Relaxed structures: HfZrTiS6

In HfZrTiS6, every S atom was replaced by O, Se or Te. Each began in the structure of HfZrTiS6, and the atoms and the lattice relaxed within its symmetry.

HfZrTiS6 (P3m1), relaxed in vdW-DF3-opt2 (Quantum ESPRESSO):
{"group": "P3m1", "cell": {"a": 3.561, "c": 17.207}, "sites": [["Hf", "1a", 0, 0, 0.9969], ["S", "1b", "1/3", "2/3", 0.0829], ["S", "1b", "1/3", "2/3", 0.4239], ["S", "1b", "1/3", "2/3", 0.7452], ["S", "1c", "2/3", "1/3", 0.249], ["S", "1c", "2/3", "1/3", 0.5881], ["S", "1c", "2/3", "1/3", 0.9109], ["Ti", "1a", 0, 0, 0.6667], ["Zr", "1a", 0, 0, 0.3364]]}

HfZrTiO6 (P3m1), unstable to distortion according to a learned potential, relaxed in r2SCAN+D3(BJ) (our DFT code):
{"group": "P3m1", "cell": {"a": 3.166, "c": 13.715}, "sites": [["Hf", "1a", 0, 0, 0.9966], ["O", "1b", "1/3", "2/3", 0.0687], ["O", "1b", "1/3", "2/3", 0.4096], ["O", "1b", "1/3", "2/3", 0.7304], ["O", "1c", "2/3", "1/3", 0.2639], ["O", "1c", "2/3", "1/3", 0.6029], ["O", "1c", "2/3", "1/3", 0.9245], ["Ti", "1a", 0, 0, 0.6666], ["Zr", "1a", 0, 0, 0.3368]]}

HfZrTiO6 (P3m1), unstable to distortion according to a learned potential, relaxed in rVV10 (our DFT code):
{"group": "P3m1", "cell": {"a": 3.206, "c": 13.658}, "sites": [["Hf", "1a", 0, 0, 0.9969], ["O", "1b", "1/3", "2/3", 0.0703], ["O", "1b", "1/3", "2/3", 0.4102], ["O", "1b", "1/3", "2/3", 0.7318], ["O", "1c", "2/3", "1/3", 0.2622], ["O", "1c", "2/3", "1/3", 0.602], ["O", "1c", "2/3", "1/3", 0.9235], ["Ti", "1a", 0, 0, 0.6669], ["Zr", "1a", 0, 0, 0.3362]]}

HfZrTiO6 (P3m1), unstable to distortion according to a learned potential, relaxed in HSE06+D3(BJ) (our DFT code):
{"group": "P3m1", "cell": {"a": 3.15, "c": 13.401}, "sites": [["Hf", "1a", 0, 0, 0.9969], ["O", "1b", "1/3", "2/3", 0.0705], ["O", "1b", "1/3", "2/3", 0.4107], ["O", "1b", "1/3", "2/3", 0.7306], ["O", "1c", "2/3", "1/3", 0.263], ["O", "1c", "2/3", "1/3", 0.6018], ["O", "1c", "2/3", "1/3", 0.9232], ["Ti", "1a", 0, 0, 0.6662], ["Zr", "1a", 0, 0, 0.3369]]}

HfZrTiSe6 (P3m1), relaxed in r2SCAN+D3(BJ) (our DFT code):
{"group": "P3m1", "cell": {"a": 3.701, "c": 18.369}, "sites": [["Hf", "1a", 0, 0, 0.997], ["Se", "1b", "1/3", "2/3", 0.083], ["Se", "1b", "1/3", "2/3", 0.4238], ["Se", "1b", "1/3", "2/3", 0.7455], ["Se", "1c", "2/3", "1/3", 0.2492], ["Se", "1c", "2/3", "1/3", 0.5874], ["Se", "1c", "2/3", "1/3", 0.9111], ["Ti", "1a", 0, 0, 0.6665], ["Zr", "1a", 0, 0, 0.3365]]}

HfZrTiSe6 (P3m1), relaxed in rVV10 (our DFT code):
{"group": "P3m1", "cell": {"a": 3.742, "c": 18.383}, "sites": [["Hf", "1a", 0, 0, 0.9971], ["Se", "1b", "1/3", "2/3", 0.0847], ["Se", "1b", "1/3", "2/3", 0.4252], ["Se", "1b", "1/3", "2/3", 0.7473], ["Se", "1c", "2/3", "1/3", 0.2474], ["Se", "1c", "2/3", "1/3", 0.5859], ["Se", "1c", "2/3", "1/3", 0.9095], ["Ti", "1a", 0, 0, 0.6666], ["Zr", "1a", 0, 0, 0.3363]]}

HfZrTiSe6 (P3m1), relaxed in HSE06+D3(BJ) (our DFT code):
{"group": "P3m1", "cell": {"a": 3.643, "c": 17.688}, "sites": [["Hf", "1a", 0, 0, 0.9971], ["Se", "1b", "1/3", "2/3", 0.0874], ["Se", "1b", "1/3", "2/3", 0.4277], ["Se", "1b", "1/3", "2/3", 0.7485], ["Se", "1c", "2/3", "1/3", 0.2455], ["Se", "1c", "2/3", "1/3", 0.5841], ["Se", "1c", "2/3", "1/3", 0.9069], ["Ti", "1a", 0, 0, 0.6663], ["Zr", "1a", 0, 0, 0.3365]]}

HfZrTiTe6 (P3m1), relaxed in vdW-DF3-opt2 (Quantum ESPRESSO):
{"group": "P3m1", "cell": {"a": 3.882, "c": 19.828}, "sites": [["Hf", "1a", 0, 0, 0.9972], ["Te", "1b", "1/3", "2/3", 0.0876], ["Te", "1b", "1/3", "2/3", 0.4284], ["Te", "1b", "1/3", "2/3", 0.75], ["Te", "1c", "2/3", "1/3", 0.2443], ["Te", "1c", "2/3", "1/3", 0.5829], ["Te", "1c", "2/3", "1/3", 0.9067], ["Ti", "1a", 0, 0, 0.6665], ["Zr", "1a", 0, 0, 0.3364]]}

HfZrTiSe6 (P3m1), held on the lattice of HfZrTiS6, relaxed in r2SCAN+D3(BJ) (our DFT code):
{"group": "P3m1", "cell": {"a": 3.578, "c": 17.396}, "sites": [["Hf", "1a", 0, 0, 0.9968], ["Se", "1b", "1/3", "2/3", 0.0892], ["Se", "1b", "1/3", "2/3", 0.4306], ["Se", "1b", "1/3", "2/3", 0.7516], ["Se", "1c", "2/3", "1/3", 0.2424], ["Se", "1c", "2/3", "1/3", 0.5819], ["Se", "1c", "2/3", "1/3", 0.9044], ["Ti", "1a", 0, 0, 0.6667], ["Zr", "1a", 0, 0, 0.3364]]}

HfZrTiSe6 (P3m1), held on the lattice of HfZrTiS6, relaxed in rVV10 (our DFT code):
{"group": "P3m1", "cell": {"a": 3.614, "c": 17.368}, "sites": [["Hf", "1a", 0, 0, 0.9968], ["Se", "1b", "1/3", "2/3", 0.091], ["Se", "1b", "1/3", "2/3", 0.4321], ["Se", "1b", "1/3", "2/3", 0.753], ["Se", "1c", "2/3", "1/3", 0.2408], ["Se", "1c", "2/3", "1/3", 0.5805], ["Se", "1c", "2/3", "1/3", 0.9026], ["Ti", "1a", 0, 0, 0.6667], ["Zr", "1a", 0, 0, 0.3364]]}

HfZrTiSe6 (P3m1), held on the lattice of HfZrTiS6, relaxed in HSE06+D3(BJ) (our DFT code):
{"group": "P3m1", "cell": {"a": 3.534, "c": 16.798}, "sites": [["Hf", "1a", 0, 0, 0.9967], ["Se", "1b", "1/3", "2/3", 0.0927], ["Se", "1b", "1/3", "2/3", 0.4338], ["Se", "1b", "1/3", "2/3", 0.7539], ["Se", "1c", "2/3", "1/3", 0.2396], ["Se", "1c", "2/3", "1/3", 0.5795], ["Se", "1c", "2/3", "1/3", 0.9005], ["Ti", "1a", 0, 0, 0.6667], ["Zr", "1a", 0, 0, 0.3366]]}
